Relaxed structures: BaCaO2

Films of BaCaO2 with (010) faces were cut to different thicknesses. Each has the bulk's composition, and bare surfaces. Indices refer to the conventional cell of the ordered crystal (Pnma). The in-plane lattice was held at the bulk's, and all atoms relaxed.

BaCaO2 (Pnma), relaxed in HSE06:
{"group": "Pnma", "cell": {"a": 6.248, "b": 3.708, "c": 12.135}, "sites": [["Ba", "4c", 0.088, 0.25, 0.8576], ["Ca", "4c", 0.0868, 0.75, 0.6073], ["O", "4c", 0.156, 0.25, 0.248], ["O", "4c", 0.2166, 0.25, 0.5182]]}

BaCaO2 (Pnma), relaxed in PBEsol:
{"group": "Pnma", "cell": {"a": 6.201, "b": 3.674, "c": 12.045}, "sites": [["Ba", "4c", 0.0895, 0.25, 0.8578], ["Ca", "4c", 0.0874, 0.75, 0.6074], ["O", "4c", 0.1569, 0.25, 0.2481], ["O", "4c", 0.2176, 0.25, 0.5178]]}

BaCaO2 (Pnma), relaxed in r2SCAN+rVV10:
{"group": "Pnma", "cell": {"a": 6.232, "b": 3.694, "c": 12.079}, "sites": [["Ba", "4c", 0.0908, 0.25, 0.8583], ["Ca", "4c", 0.0873, 0.75, 0.6076], ["O", "4c", 0.1562, 0.25, 0.248], ["O", "4c", 0.2164, 0.25, 0.5179]]}

The (010) surface of BaCaO2 (Pnma), 3.7 Å film, relaxed in HSE06:
16
Lattice="12.1344 0 0 0 6.2477 0 0 0 14.8368" pbc="T T F"
Ba 4.865 3.122 5.93
Ba 1.202 6.246 5.93
O 3.033 1.559 6.615
O 3.034 4.683 6.615
Ca 7.726 0.002 7.388
O 6.066 1.517 7.423
O 12.133 1.607 7.414
Ca 1.659 3.122 7.448
Ca 10.475 3.126 7.388
O 0.001 4.641 7.423
O 6.069 4.73 7.414
Ca 4.408 6.246 7.448
O 9.101 1.565 8.222
O 9.101 4.688 8.222
Ba 10.932 0.002 8.907
Ba 7.27 3.126 8.907

The (010) surface of BaCaO2 (Pnma), 3.7 Å film, relaxed in PBEsol:
16
Lattice="12.0448 0 0 0 6.2009 0 0 0 14.8368" pbc="T T F"
Ba 4.813 3.098 5.946
Ba 1.209 6.198 5.946
O 3.011 1.547 6.677
O 3.012 4.647 6.677
Ca 7.671 0.002 7.315
Ca 10.397 3.103 7.315
O 6.021 1.509 7.423
O 12.043 1.591 7.414
O 0.002 4.61 7.423
O 6.024 4.692 7.414
Ca 1.648 3.098 7.521
Ca 4.374 6.199 7.521
O 9.033 1.553 8.16
O 9.034 4.654 8.16
Ba 10.836 0.003 8.891
Ba 7.231 3.103 8.891

The (010) surface of BaCaO2 (Pnma), 3.7 Å film, relaxed in r2SCAN:
16
Lattice="12.1274 0 0 0 6.2556 0 0 0 14.8368" pbc="T T F"
Ba 4.868 3.125 5.913
Ba 1.196 6.253 5.913
O 3.031 1.561 6.618
O 3.032 4.689 6.618
Ca 7.727 0.002 7.369
O 6.062 1.516 7.423
O 12.126 1.611 7.414
Ca 10.464 3.13 7.369
O 0.002 4.644 7.423
O 6.065 4.739 7.414
Ca 1.663 3.126 7.468
Ca 4.401 6.253 7.468
O 9.095 1.567 8.219
O 9.096 4.695 8.219
Ba 10.932 0.002 8.924
Ba 7.26 3.13 8.924

The (010) surface of BaCaO2 (Pnma), 3.7 Å film, relaxed in r2SCAN+rVV10:
16
Lattice="12.0785 0 0 0 6.2318 0 0 0 14.8368" pbc="T T F"
Ba 1.187 0 5.906
Ba 4.852 3.116 5.906
O 3.02 1.558 6.617
O 3.02 4.674 6.617
Ca 7.7 0 7.358
O 6.04 1.513 7.418
O 0 1.603 7.419
Ca 10.418 3.116 7.358
O 0 4.629 7.418
O 6.039 4.719 7.419
Ca 4.379 0 7.479
Ca 1.66 3.116 7.479
O 9.059 1.558 8.22
O 9.059 4.674 8.22
Ba 10.891 0 8.931
Ba 7.227 3.116 8.931

The (010) surface of BaCaO2 (Pnma), 5.5 Å film, relaxed in HSE06:
24
Lattice="12.1344 0 0 0 6.2477 0 0 0 16.6736" pbc="T T F"
Ca 10.438 2.758 5.898
Ca 7.763 5.882 5.898
O 0.363 2.25 6.429
O 5.704 5.374 6.429
Ba 1.64 0.154 6.534
O 8.959 1.324 6.521
Ba 4.427 3.278 6.534
O 9.242 4.448 6.521
Ca 4.842 0.05 8.337
O 2.784 1.339 8.337
O 5.618 2.224 8.337
Ba 7.959 2.929 8.337
Ca 1.225 3.174 8.337
O 3.283 4.463 8.337
O 0.449 5.347 8.337
Ba 10.243 6.053 8.337
Ba 1.64 0.154 10.14
Ba 4.427 3.278 10.14
O 8.959 1.324 10.153
O 0.363 2.25 10.245
O 9.242 4.448 10.153
O 5.704 5.374 10.245
Ca 10.438 2.758 10.775
Ca 7.763 5.882 10.775

The (010) surface of BaCaO2 (Pnma), 5.5 Å film, relaxed in PBEsol:
24
Lattice="12.0448 0 0 0 6.2009 0 0 0 16.6736" pbc="T T F"
Ca 10.353 2.781 5.921
Ca 7.714 5.881 5.921
Ba 1.642 0.106 6.54
O 0.32 2.158 6.484
Ba 4.38 3.207 6.54
O 5.703 5.258 6.484
O 8.855 1.393 6.555
O 9.212 4.493 6.555
Ca 4.823 0.003 8.337
O 2.764 1.302 8.337
O 5.561 2.171 8.337
Ba 7.863 3.017 8.337
Ca 1.199 3.104 8.337
O 3.259 4.402 8.337
O 0.462 5.272 8.337
Ba 10.204 6.117 8.337
Ba 1.642 0.106 10.134
O 8.855 1.393 10.118
Ba 4.38 3.207 10.134
O 9.212 4.493 10.118
O 0.32 2.158 10.19
O 5.703 5.258 10.19
Ca 10.353 2.781 10.752
Ca 7.714 5.881 10.752

The (010) surface of BaCaO2 (Pnma), 5.5 Å film, relaxed in r2SCAN:
24
Lattice="12.1274 0 0 0 6.2556 0 0 0 16.6736" pbc="T T F"
Ca 10.425 2.838 5.914
Ca 7.766 5.966 5.914
Ba 1.643 0.07 6.528
O 8.9 1.452 6.531
O 0.314 2.158 6.471
Ba 4.421 3.198 6.528
O 9.292 4.579 6.531
O 5.75 5.286 6.471
O 2.788 1.284 8.337
O 5.617 2.147 8.337
Ca 1.213 3.103 8.337
Ba 7.907 3.095 8.337
O 3.276 4.412 8.337
O 0.447 5.275 8.337
Ca 4.851 6.231 8.337
Ba 10.285 6.223 8.337
Ba 1.643 0.07 10.145
O 8.9 1.452 10.142
Ba 4.421 3.198 10.145
O 9.292 4.579 10.142
O 0.314 2.158 10.202
O 5.75 5.286 10.202
Ca 10.425 2.838 10.76
Ca 7.766 5.966 10.76

The (010) surface of BaCaO2 (Pnma), 5.5 Å film, relaxed in r2SCAN+rVV10:
24
Lattice="12.0785 0 0 0 6.2318 0 0 0 16.6736" pbc="T T F"
Ca 10.386 2.868 5.926
Ca 7.732 5.984 5.926
Ba 1.64 0.023 6.531
O 8.843 1.506 6.542
O 0.299 2.109 6.489
Ba 4.399 3.139 6.531
O 9.275 4.622 6.542
O 5.74 5.225 6.489
Ba 10.263 0.043 8.337
O 2.782 1.25 8.337
O 5.6 2.103 8.337
Ca 1.206 3.056 8.337
Ba 7.855 3.159 8.337
O 3.257 4.366 8.337
O 0.439 5.219 8.337
Ca 4.833 6.172 8.337
Ba 1.64 0.023 10.143
O 8.843 1.506 10.131
Ba 4.399 3.139 10.143
O 9.275 4.622 10.131
O 0.299 2.109 10.184
O 5.74 5.225 10.184
Ca 10.386 2.868 10.747
Ca 7.732 5.984 10.747

The (010) surface of BaCaO2 (Pnma), 7.3 Å film, relaxed in HSE06:
32
Lattice="12.1344 0 0 0 6.2477 0 0 0 18.5104" pbc="T T F"
Ca 7.545 0.146 6.449
Ca 10.656 3.27 6.449
Ba 4.503 2.661 6.638
Ba 1.565 5.784 6.638
O 0.155 1.592 6.738
O 5.912 4.716 6.738
O 9.019 1.841 6.781
O 9.183 4.965 6.781
O 2.985 0.973 8.031
O 3.083 4.097 8.031
O 6.246 1.258 8.115
O 11.956 4.382 8.115
Ba 10.453 0.336 8.192
Ba 7.749 3.46 8.192
Ca 1.308 2.618 8.344
Ca 4.759 5.742 8.344
Ca 7.375 0.506 10.167
Ca 10.827 3.629 10.167
Ba 4.385 2.788 10.318
Ba 1.682 5.912 10.318
O 0.179 1.866 10.396
O 5.889 4.99 10.396
O 9.052 2.151 10.48
O 9.15 5.275 10.48
O 2.951 1.283 11.729
O 3.116 4.407 11.729
O 6.222 1.531 11.773
O 11.98 4.655 11.773
Ba 10.57 0.463 11.872
Ba 7.632 3.587 11.872
Ca 1.478 2.978 12.062
Ca 4.589 6.102 12.062

The (010) surface of BaCaO2 (Pnma), 7.3 Å film, relaxed in PBEsol:
32
Lattice="12.0448 0 0 0 6.2009 0 0 0 18.5104" pbc="T T F"
Ca 7.487 0.167 6.477
Ca 10.58 3.268 6.477
Ba 4.471 2.64 6.639
Ba 1.552 5.74 6.639
O 0.141 1.578 6.785
O 8.958 1.844 6.838
O 5.881 4.679 6.785
O 9.109 4.945 6.838
O 2.969 0.98 8.027
O 3.054 4.08 8.027
O 6.189 1.261 8.118
O 11.878 4.362 8.118
Ba 10.38 0.357 8.245
Ba 7.687 3.458 8.245
Ca 1.303 2.599 8.363
Ca 4.72 5.699 8.363
Ca 7.325 0.502 10.148
Ca 10.742 3.602 10.148
Ba 4.358 2.743 10.266
Ba 1.664 5.843 10.266
O 0.167 1.839 10.392
O 5.856 4.94 10.392
O 8.991 2.121 10.483
O 9.076 5.221 10.483
O 2.936 1.256 11.673
O 6.164 1.522 11.726
O 3.086 4.357 11.673
O 11.903 4.623 11.726
Ba 10.493 0.461 11.871
Ba 7.574 3.561 11.871
Ca 1.465 2.933 12.033
Ca 4.558 6.034 12.033

The (010) surface of BaCaO2 (Pnma), 7.3 Å film, relaxed in r2SCAN:
32
Lattice="12.1274 0 0 0 6.2556 0 0 0 18.5104" pbc="T T F"
Ca 7.541 0.176 6.452
Ca 10.65 3.304 6.452
Ba 4.503 2.671 6.621
Ba 1.56 5.799 6.621
O 0.159 1.619 6.736
O 5.905 4.747 6.736
O 9.015 1.873 6.8
O 9.176 5.001 6.8
O 2.987 0.986 8.037
O 3.077 4.114 8.037
O 6.243 1.268 8.132
O 11.948 4.396 8.132
Ba 10.45 0.373 8.228
Ba 7.741 3.501 8.228
Ca 1.31 2.626 8.352
Ca 4.754 5.753 8.352
Ca 7.374 0.502 10.158
Ca 10.817 3.63 10.158
Ba 4.386 2.755 10.282
Ba 1.678 5.883 10.282
O 0.18 1.859 10.379
O 5.884 4.987 10.379
O 9.05 2.141 10.473
O 9.141 5.269 10.473
O 2.951 1.255 11.71
O 3.113 4.383 11.71
O 6.223 1.509 11.774
O 11.969 4.637 11.774
Ba 10.567 0.457 11.89
Ba 7.624 3.585 11.89
Ca 1.477 2.952 12.058
Ca 4.586 6.08 12.058

The (010) surface of BaCaO2 (Pnma), 7.3 Å film, relaxed in r2SCAN+rVV10:
32
Lattice="12.0785 0 0 0 6.2318 0 0 0 18.5104" pbc="T T F"
Ca 7.509 0.191 6.458
Ca 10.608 3.307 6.458
Ba 4.486 2.66 6.625
Ba 1.553 5.776 6.625
O 0.163 1.623 6.738
O 5.876 4.739 6.738
O 8.977 1.882 6.817
O 9.141 4.998 6.817
O 2.975 0.986 8.051
O 6.213 1.275 8.143
O 3.064 4.102 8.051
O 11.905 4.391 8.143
Ba 10.41 0.392 8.249
Ba 7.708 3.508 8.249
Ca 1.307 2.615 8.363
Ca 4.732 5.731 8.363
Ca 7.347 0.501 10.147
Ca 10.771 3.617 10.147
Ba 4.37 2.724 10.262
Ba 1.669 5.84 10.262
O 0.174 1.841 10.367
O 5.865 4.957 10.367
O 9.015 2.13 10.46
O 9.103 5.246 10.46
O 2.937 1.234 11.693
O 3.102 4.35 11.693
O 6.202 1.493 11.772
O 11.915 4.609 11.772
Ba 10.525 0.456 11.885
Ba 7.592 3.572 11.885
Ca 1.47 2.925 12.053
Ca 4.569 6.041 12.053

The (010) surface of BaCaO2 (Pnma), 9.2 Å film, relaxed in HSE06:
40
Lattice="12.1344 0 0 0 6.2477 0 0 0 20.3472" pbc="T T F"
Ca 10.413 3.019 5.985
Ca 7.789 6.142 5.985
O 8.795 1.741 6.534
O 9.406 4.865 6.534
O 0.048 1.826 6.589
Ba 4.646 2.81 6.594
O 6.019 4.95 6.589
Ba 1.421 5.934 6.594
O 2.913 1.099 7.909
O 3.154 4.223 7.909
Ca 1.308 2.8 8.177
Ca 4.759 5.924 8.177
Ba 10.346 0.397 8.284
Ba 7.856 3.521 8.284
O 5.972 1.683 8.495
O 0.095 4.807 8.495
Ca 7.235 0.575 10.174
O 0.507 2.006 10.174
O 9.153 2.091 10.174
Ba 4.308 2.834 10.174
Ca 10.966 3.699 10.174
O 5.56 5.129 10.174
O 9.049 5.215 10.174
Ba 1.76 5.958 10.174
O 5.972 1.683 11.852
O 0.095 4.807 11.852
Ba 10.346 0.397 12.063
Ba 7.856 3.521 12.063
Ca 1.308 2.8 12.17
Ca 4.759 5.924 12.17
O 2.913 1.099 12.438
O 3.154 4.223 12.438
O 8.795 1.741 13.813
O 0.048 1.826 13.759
Ba 4.646 2.81 13.753
O 6.019 4.95 13.759
O 9.406 4.865 13.813
Ba 1.421 5.934 13.753
Ca 10.413 3.019 14.362
Ca 7.789 6.142 14.362

The (010) surface of BaCaO2 (Pnma), 9.2 Å film, relaxed in PBEsol:
40
Lattice="12.0448 0 0 0 6.2009 0 0 0 20.3472" pbc="T T F"
Ca 10.357 3.047 6.057
Ca 7.71 6.147 6.057
O 0.051 1.793 6.638
O 8.754 1.768 6.605
Ba 4.603 2.771 6.619
O 5.971 4.893 6.638
O 9.313 4.869 6.605
Ba 1.42 5.872 6.619
O 2.891 1.081 7.955
O 3.131 4.181 7.955
Ca 1.294 2.76 8.21
Ca 4.728 5.86 8.21
Ba 10.288 0.426 8.315
Ba 7.779 3.526 8.315
O 5.932 1.649 8.499
O 0.091 4.75 8.499
Ca 7.204 0.574 10.174
O 0.471 1.952 10.174
O 9.078 2.076 10.174
Ba 4.261 2.78 10.174
Ca 10.863 3.675 10.174
O 5.551 5.052 10.174
O 8.989 5.176 10.174
Ba 1.762 5.881 10.174
O 5.932 1.649 11.848
O 0.091 4.75 11.848
Ba 10.288 0.426 12.032
Ba 7.779 3.526 12.032
Ca 1.294 2.76 12.137
Ca 4.728 5.86 12.137
O 2.891 1.081 12.392
O 3.131 4.181 12.392
O 0.051 1.793 13.71
O 8.754 1.768 13.742
Ba 4.603 2.771 13.728
O 5.971 4.893 13.71
O 9.313 4.869 13.742
Ba 1.42 5.872 13.728
Ca 10.357 3.047 14.29
Ca 7.71 6.147 14.29

The (010) surface of BaCaO2 (Pnma), 9.2 Å film, relaxed in r2SCAN:
40
Lattice="12.1274 0 0 0 6.2556 0 0 0 20.3472" pbc="T T F"
Ca 10.438 3.099 6.05
Ca 7.753 6.226 6.05
O 0.074 1.825 6.588
O 8.819 1.805 6.576
Ba 4.637 2.791 6.59
O 9.372 4.933 6.576
O 5.99 4.953 6.588
Ba 1.427 5.919 6.59
O 2.911 1.074 7.963
O 3.152 4.202 7.963
Ca 1.303 2.774 8.2
Ca 4.76 5.902 8.2
Ba 10.365 0.438 8.3
Ba 7.827 3.566 8.3
O 5.991 1.635 8.474
O 0.073 4.762 8.474
Ca 7.26 0.578 10.174
O 0.458 1.959 10.174
O 9.136 2.105 10.174
Ba 4.29 2.782 10.174
Ca 10.931 3.706 10.174
O 5.606 5.087 10.174
O 9.055 5.233 10.174
Ba 1.774 5.91 10.174
O 5.991 1.635 11.873
O 0.073 4.762 11.873
Ba 10.365 0.438 12.047
Ba 7.827 3.566 12.047
Ca 1.303 2.774 12.147
Ca 4.76 5.902 12.147
O 2.911 1.074 12.384
O 3.152 4.202 12.384
O 0.074 1.825 13.759
O 8.819 1.805 13.771
Ba 4.637 2.791 13.757
O 9.372 4.933 13.771
O 5.99 4.953 13.759
Ba 1.427 5.919 13.757
Ca 10.438 3.099 14.297
Ca 7.753 6.226 14.297

The (010) surface of BaCaO2 (Pnma), 9.2 Å film, relaxed in r2SCAN+rVV10:
40
Lattice="12.0785 0 0 0 6.2318 0 0 0 20.3472" pbc="T T F"
Ca 7.566 0.241 6.401
Ca 10.552 3.357 6.401
O 0.207 1.771 6.578
Ba 4.577 2.773 6.591
O 5.832 4.887 6.578
Ba 1.462 5.889 6.591
O 8.931 1.964 6.753
O 9.187 5.08 6.753
O 2.909 0.993 8.152
O 3.131 4.109 8.152
Ba 10.365 0.502 8.318
O 6.126 1.43 8.275
Ca 1.308 2.689 8.264
Ba 7.753 3.618 8.318
O 11.991 4.546 8.275
Ca 4.731 5.805 8.264
Ca 7.329 0.547 10.174
O 0.375 1.861 10.174
O 9.066 2.117 10.174
Ba 4.319 2.672 10.174
Ca 10.789 3.663 10.174
O 5.664 4.976 10.174
O 9.051 5.233 10.174
Ba 1.72 5.788 10.174
Ba 10.365 0.502 12.029
Ba 7.753 3.618 12.029
O 6.126 1.43 12.072
Ca 1.308 2.689 12.083
O 11.991 4.546 12.072
Ca 4.731 5.805 12.083
O 2.909 0.993 12.195
O 3.131 4.109 12.195
O 8.931 1.964 13.594
O 9.187 5.08 13.594
O 0.207 1.771 13.769
Ba 4.577 2.773 13.756
O 5.832 4.887 13.769
Ba 1.462 5.889 13.756
Ca 7.566 0.241 13.946
Ca 10.552 3.357 13.946
